Relaxed structures: SnSi3

One point defect at a time was put into SnSi3: Si vacancy (site 2 of 9); Si vacancy (site 9 of 9); Sn vacancy (site 1 of 3). The perfect cell has 24 atoms. Its lattice was held, and the atoms relaxed.

SnSi3 (Pm), relaxed in r2SCAN:
{"group": "Pm", "cell": {"a": 7.032, "b": 4.006, "c": 9.925, "beta": 90.12}, "sites": [["Si", "1a", 0.0067, 0, 0.5135], ["Si", "1a", 0.008, 0, 0.7548], ["Si", "1a", 0.3134, 0, 0.1653], ["Si", "1a", 0.3252, 0, 0.4068], ["Si", "1a", 0.6857, 0, 0.8189], ["Si", "1b", 0.1536, 0.5, 0.8403], ["Si", "1b", 0.1785, 0.5, 0.0786], ["Si", "1b", 0.4936, 0.5, 0.4778], ["Si", "1b", 0.8368, 0.5, 0.4439], ["Sn", "1a", 0.6506, 0, 0.0753], ["Sn", "1b", 0.4926, 0.5, 0.7372], ["Sn", "1b", 0.8553, 0.5, 0.1876]]}

SnSi3 (Pm), relaxed in PBEsol:
{"group": "Pm", "cell": {"a": 7.041, "b": 3.962, "c": 9.9, "beta": 90.0}, "sites": [["Si", "1a", 0.154, 0, 0.8403], ["Si", "1a", 0.1786, 0, 0.0781], ["Si", "1a", 0.4933, 0, 0.4765], ["Si", "1a", 0.8357, 0, 0.4467], ["Si", "1b", 0.0081, 0.5, 0.5135], ["Si", "1b", 0.0091, 0.5, 0.7543], ["Si", "1b", 0.3127, 0.5, 0.166], ["Si", "1b", 0.3239, 0.5, 0.4069], ["Si", "1b", 0.6874, 0.5, 0.8176], ["Sn", "1a", 0.4911, 0, 0.7362], ["Sn", "1a", 0.8574, 0, 0.1901], ["Sn", "1b", 0.6487, 0.5, 0.0738]]}

A neutral Si vacancy (site 2 of 9) in SnSi3 (Pm), 24-atom cell, relaxed in r2SCAN:
23
Lattice="0 -8.0119 0 7.0315 -4.0059 0.0076 0.0106 4.0059 9.9254" pbc="T T T"
Si 5.867 -9.99 0.891
Sn 2.446 -8.012 0.918
Si 5.867 -6.033 0.891
Si 4.866 -8.012 1.761
Sn 1.247 -5.606 1.804
Si 5.054 -4.006 1.817
Sn 1.247 -2.406 1.804
Si 4.843 -8.012 4.17
Si 4.874 -4.006 4.204
Si 1.271 -5.971 4.429
Si 1.271 -2.041 4.429
Si 3.654 -6.017 4.896
Si 3.654 -1.995 4.896
Si 0.075 -4.006 5.208
Si 0.137 0 5.18
Sn 3.651 -6.036 7.503
Sn 3.651 -1.975 7.503
Si 0.044 -4.006 7.614
Si 0.079 0 7.634
Si 2.308 -4.006 8.27
Si 6.041 -5.988 8.44
Si 6.041 -2.024 8.44
Sn 2.312 0 8.992

A neutral Si vacancy (site 2 of 9) in SnSi3 (Pm), 24-atom cell, relaxed in PBEsol:
23
Lattice="0 -7.9246 0 7.0414 -3.9623 0 0 3.9623 9.9001" pbc="T T T"
Si 5.867 -9.896 0.88
Sn 2.442 -7.925 0.917
Si 5.867 -5.953 0.88
Si 4.871 -7.925 1.737
Sn 1.23 -5.526 1.817
Si 4.913 -3.962 1.753
Sn 1.23 -2.399 1.817
Si 4.851 -7.925 4.141
Si 4.865 -3.962 4.164
Si 1.265 -5.913 4.426
Si 1.265 -2.012 4.426
Si 3.649 -5.951 4.864
Si 3.649 -1.974 4.864
Si 0.064 -3.962 5.194
Si 0.12 0 5.167
Sn 3.677 -5.991 7.466
Sn 3.677 -1.934 7.466
Si 0.043 -3.962 7.593
Si 0.138 0 7.619
Si 2.307 -3.962 8.24
Si 6.066 -5.911 8.414
Si 6.066 -2.014 8.414
Sn 2.355 0 9.077

A neutral Si vacancy (site 9 of 9) in SnSi3 (Pm), 24-atom cell, relaxed in r2SCAN:
23
Lattice="0 -8.0119 0 7.0315 -4.0059 0.0076 0.0106 4.0059 9.9254" pbc="T T T"
Si 5.751 -10.137 0.682
Si 5.751 -5.887 0.682
Sn 2.28 -4.006 0.742
Sn 4.552 -8.012 1.586
Sn 1.138 -6.46 1.617
Si 4.697 -4.006 1.589
Sn 1.138 -1.551 1.617
Si 4.633 -4.006 4.017
Si 4.613 -8.012 4.216
Si 1.058 -6.052 4.248
Si 1.058 -1.959 4.248
Si 3.419 -5.978 4.797
Si 3.419 -2.034 4.797
Si 6.96 -8.012 4.974
Si 6.894 -4.006 5.051
Si 6.957 -8.012 7.424
Sn 3.376 -5.924 7.409
Sn 3.376 -2.088 7.409
Si 6.858 -4.006 7.459
Si 2.09 0 8.102
Si 5.834 -6.048 8.24
Si 5.834 -1.963 8.24
Si 2.036 -4.006 8.482

A neutral Si vacancy (site 9 of 9) in SnSi3 (Pm), 24-atom cell, relaxed in PBEsol:
23
Lattice="0 -7.9246 0 7.0414 -3.9623 0 0 3.9623 9.9001" pbc="T T T"
Si 5.763 -9.998 0.676
Si 5.763 -5.851 0.676
Sn 2.313 -3.962 0.717
Sn 4.457 -7.925 1.566
Sn 1.153 -6.399 1.591
Si 4.728 -3.962 1.571
Sn 1.153 -1.526 1.591
Si 4.647 -3.962 3.991
Si 4.618 -7.925 4.209
Si 1.063 -5.985 4.226
Si 1.063 -1.94 4.226
Si 3.419 -5.906 4.781
Si 3.419 -2.019 4.781
Si 6.969 -7.925 4.952
Si 6.901 -3.962 5.021
Si 6.978 -7.925 7.4
Sn 3.367 -5.822 7.395
Si 6.857 -3.962 7.425
Sn 3.367 -2.102 7.395
Si 2.083 0 8.054
Si 5.828 -5.985 8.211
Si 5.828 -1.939 8.211
Si 2.005 -3.962 8.587

A neutral Sn vacancy (site 1 of 3) in SnSi3 (Pm), 24-atom cell, relaxed in r2SCAN:
23
Lattice="0 -8.0119 0 7.0315 -4.0059 0.0076 0.0106 4.0059 9.9254" pbc="T T T"
Si 5.652 -9.96 0.914
Si 5.735 -5.889 0.908
Sn 2.3 -3.887 0.895
Sn 1.159 -1.395 1.722
Si 4.692 -3.943 1.817
Si 4.915 -7.909 1.861
Sn 1.05 -6.241 1.861
Si 4.698 -7.914 4.248
Si 4.664 -3.938 4.239
Si 1.119 -1.846 4.397
Si 1.108 -5.932 4.488
Si 3.489 -1.923 4.921
Si 3.489 -5.926 5.082
Si 6.993 -7.895 5.181
Si 6.94 -3.904 5.228
Si 3.511 -6.012 7.498
Sn 3.465 -1.969 7.533
Si 6.876 -7.928 7.625
Si 6.92 -3.923 7.631
Si 2.224 0.149 8.227
Si 5.748 -5.952 8.42
Si 5.858 -1.912 8.443
Sn 2.187 -4.129 8.735

A neutral Sn vacancy (site 1 of 3) in SnSi3 (Pm), 24-atom cell, relaxed in PBEsol:
23
Lattice="0 -7.9246 0 7.0414 -3.9623 0 0 3.9623 9.9001" pbc="T T T"
Si 5.668 -9.845 0.903
Si 5.734 -5.834 0.895
Sn 2.308 -3.849 0.88
Sn 1.138 -1.391 1.742
Si 4.836 -7.823 1.829
Sn 1.065 -6.211 1.837
Si 4.701 -3.898 1.801
Si 4.696 -7.821 4.229
Si 4.673 -3.894 4.216
Si 1.114 -1.834 4.397
Si 1.113 -5.869 4.466
Si 3.486 -1.9 4.896
Si 3.487 -5.854 5.065
Si 6.995 -7.813 5.158
Si 6.942 -3.86 5.204
Si 3.518 -5.922 7.477
Sn 3.471 -1.957 7.502
Si 6.909 -7.835 7.599
Si 6.925 -3.879 7.603
Si 2.217 0.159 8.189
Si 5.752 -5.887 8.391
Si 5.865 -1.883 8.414
Sn 2.192 -4.077 8.793
